Computed properties of Pd3FeZn2 (P4/mmm)

This crystal was built from Pd3NiCu2 (P4/mmm) by replacing Ni by Fe, then replacing Cu by Zn.

How was it computed?
Structure relaxed by r2SCAN in our DFT code. Relaxed separately: the hybrid HSE06 (our DFT code) and PBEsol (our DFT code).

Computing times, on virtual CPUs of a shared AMD EPYC server
Method | k-points | One run
r2SCAN (our DFT code) | 12×12×4 | 72 s on 1 CPU
r2SCAN (VASP) | 12×12×4 | not given
PBEsol (our DFT code) | 12×12×4 | 67 s on 1 CPU
r2SCAN+SOC (VASP) | 12×12×4 | not given
r2SCAN (our DFT code, second run) | 12×12×4 | 47 s on 1 CPU
MS-B86bl (VASP) | 12×12×4 | not given
HSE06 (our DFT code) | 10×10×3 | 44 s on 6 CPUs
HSEsol (our DFT code) | 10×10×3 | 62 s on 6 CPUs
PBEsol+DMFT (w2dynamics) | 16×16×4 | not given
One run is the wall time to compute the 6-atom cell from scratch, at fixed geometry with those k-points, plus any analysis of its bands, orbitals and charges, which differs between methods. DMFT's k-points and times are for primitive cells, which can have fewer atoms, and one run covers its bands and all the iterations of its loop.

The cell's proportions changed by 29% as it relaxed. r2SCAN tends to overstate a metal's moments. HSE06 tends to make a metal's bands too wide and its moments too large, so a GGA is often nearer to measurement. Bulk Pd3FeZn2 was computed with parallel spins. At its relaxed geometry under PBEsol, the lower of two antiparallel starts ends within 15 meV per magnetic atom, so the true order is left open.

What does the calculation predict?
Property | Method and value
Formation energy (eV/atom) | r2SCAN gives −0.421, HSE06 gives −0.608, PBEsol gives −0.378
Spin moment per atom (μB) | r2SCAN gives 0.61, HSE06 gives 0.60, PBEsol gives 0.56
Volume per atom (Å³) | r2SCAN gives 13.88, HSE06 gives 14.32, PBEsol gives 13.57
Bulk modulus (GPa) | PBEsol gives 175

It has no band gap in r2SCAN, and the states at the Fermi level are mainly Fe d and Pd d. It has none in HSE06 or HSEsol either. The machine-learned potential SevenNet-l3i5 has no result, as it relaxes the parent to another structure. Dynamical mean-field theory (PBEsol+DMFT in w2dynamics; U = 6.6 eV and J = 0.82 eV on Fe d; U = 5.1 eV and J = 0.7 eV on Pd d) describes the paramagnet at 600 K. Such results depend on U and J. The paramagnet is a metal whose carriers scatter strongly off the large moments of Fe, so no mass enhancement is given. It has unscreened d moments of up to 2.8 μB.

What is known of its stability?
At 0 K, r2SCAN finds no imaginary vibration at the zone centre, though HSE06 finds it unstable, with imaginary vibration at the zone centre (down to 154i cm⁻¹).

Where are the atoms?
The crystal is tetragonal (P4/mmm). Its primitive cell in extended XYZ format, in Å:
6
Lattice="2.8349 0 0 0 2.8349 0 0 0 10.3635" pbc="T T T"
Fe 0 0 0
Zn 0 0 3.468
Zn 0 0 6.896
Pd 1.417 1.417 5.182
Pd 1.417 1.417 1.755
Pd 1.417 1.417 8.608